Relaxed structures: TiNb3C2N2

The amount of Hf in TiNb3C2N2 was varied, by putting it in place of one Nb atom (site 5 of 6) in cells of 48 and 16 atoms. In each cell the atoms and the lattice relaxed.

TiNb3C2N2 (P3m1), relaxed in PBE (Quantum ESPRESSO):
{"group": "P3m1", "cell": {"a": 3.0, "c": 22.647}, "sites": [["C", "1c", "2/3", "1/3", 0.1228], ["C", "1c", "2/3", "1/3", 0.2506], ["C", "1c", "2/3", "1/3", 0.3736], ["C", "1c", "2/3", "1/3", 0.8769], ["N", "1c", "2/3", "1/3", 0.0029], ["N", "1c", "2/3", "1/3", 0.4999], ["N", "1c", "2/3", "1/3", 0.6243], ["N", "1c", "2/3", "1/3", 0.7492], ["Nb", "1a", 0, 0, 0.1875], ["Nb", "1a", 0, 0, 0.4334], ["Nb", "1a", 0, 0, 0.5609], ["Nb", "1a", 0, 0, 0.6876], ["Nb", "1a", 0, 0, 0.8148], ["Nb", "1a", 0, 0, 0.9406], ["Ti", "1a", 0, 0, 0.0648], ["Ti", "1a", 0, 0, 0.3102]]}

Hf substituting for Nb (site 5 of 6) in TiNb3C2N2 (P3m1), 5.56% Hf, relaxed in r2SCAN (VASP):
{"group": "P31m", "cell": {"a": 5.202, "c": 22.597}, "sites": [["C", "3c", 0, 0.3328, 0.2506], ["C", "3c", 0, 0.3336, 0.3733], ["C", "3c", 0, 0.3341, 0.1227], ["C", "3c", 0, 0.3389, 0.8783], ["Hf", "1a", 0, 0, 0.814], ["N", "3c", 0, 0.3324, 0.0038], ["N", "3c", 0, 0.3333, 0.4996], ["N", "3c", 0, 0.334, 0.6238], ["N", "3c", 0, 0.3346, 0.7483], ["Nb", "1a", 0, 0, 0.1873], ["Nb", "1a", 0, 0, 0.4331], ["Nb", "1a", 0, 0, 0.5606], ["Nb", "1a", 0, 0, 0.6868], ["Nb", "1a", 0, 0, 0.9411], ["Nb", "2b", "1/3", "2/3", 0.1877], ["Nb", "2b", "1/3", "2/3", 0.4332], ["Nb", "2b", "1/3", "2/3", 0.5606], ["Nb", "2b", "1/3", "2/3", 0.6873], ["Nb", "2b", "1/3", "2/3", 0.8155], ["Nb", "2b", "1/3", "2/3", 0.9407], ["Ti", "1a", 0, 0, 0.0641], ["Ti", "1a", 0, 0, 0.3099], ["Ti", "2b", "1/3", "2/3", 0.0654], ["Ti", "2b", "1/3", "2/3", 0.3102]]}

Hf substituting for Nb (site 5 of 6) in TiNb3C2N2 (P3m1), 5.56% Hf, relaxed in PBE (Quantum ESPRESSO):
{"group": "P31m", "cell": {"a": 5.208, "c": 22.657}, "sites": [["C", "3c", 0, 0.6604, 0.1217], ["C", "3c", 0, 0.6662, 0.877], ["C", "3c", 0, 0.6665, 0.6265], ["C", "3c", 0, 0.667, 0.7494], ["Hf", "1a", 0, 0, 0.186], ["N", "3c", 0, 0.6645, 0.2519], ["N", "3c", 0, 0.666, 0.3762], ["N", "3c", 0, 0.6667, 0.5003], ["N", "3c", 0, 0.6672, 0.9965], ["Nb", "1a", 0, 0, 0.0588], ["Nb", "1a", 0, 0, 0.3132], ["Nb", "1a", 0, 0, 0.4394], ["Nb", "1a", 0, 0, 0.5668], ["Nb", "1a", 0, 0, 0.8126], ["Nb", "2b", "1/3", "2/3", 0.0591], ["Nb", "2b", "1/3", "2/3", 0.1846], ["Nb", "2b", "1/3", "2/3", 0.3128], ["Nb", "2b", "1/3", "2/3", 0.4394], ["Nb", "2b", "1/3", "2/3", 0.5667], ["Nb", "2b", "1/3", "2/3", 0.8124], ["Ti", "1a", 0, 0, 0.6899], ["Ti", "1a", 0, 0, 0.9357], ["Ti", "2b", "1/3", "2/3", 0.6898], ["Ti", "2b", "1/3", "2/3", 0.9348]]}

Hf substituting for Nb (site 5 of 6) in TiNb3C2N2 (P3m1), 16.7% Hf, relaxed in r2SCAN (VASP):
16
Lattice="3.0148 0 0 -1.5074 2.6109 0 0 0 22.6039" pbc="T T T"
N 1.507 0.87 0.103
Ti 0 0 1.468
C 1.507 0.87 2.781
Nb 0 0 4.241
C 1.507 0.87 5.663
Ti 0 0 7.007
C 1.507 0.87 8.436
Nb 0 0 9.784
N 1.507 0.87 11.287
Nb 0 0 12.662
N 1.507 0.87 14.089
Nb 0 0 15.517
N 1.507 0.87 16.898
Hf 0 0 18.427
C 1.507 0.87 19.884
Nb 0 0 21.281

Hf substituting for Nb (site 5 of 6) in TiNb3C2N2 (P3m1), 16.7% Hf, relaxed in PBE (Quantum ESPRESSO):
16
Lattice="3.0195 0 0 -1.5097 2.6149 0 0 0 22.6798" pbc="T T T"
N 1.51 0.872 0.104
Ti 0 0 1.476
C 1.51 0.872 2.801
Nb 0 0 4.258
C 1.51 0.872 5.683
Ti 0 0 7.033
C 1.51 0.872 8.467
Nb 0 0 9.817
N 1.51 0.872 11.322
Nb 0 0 12.7
N 1.51 0.872 14.128
Nb 0 0 15.561
N 1.51 0.872 16.935
Hf 0 0 18.487
C 1.51 0.872 19.968
Nb 0 0 21.361
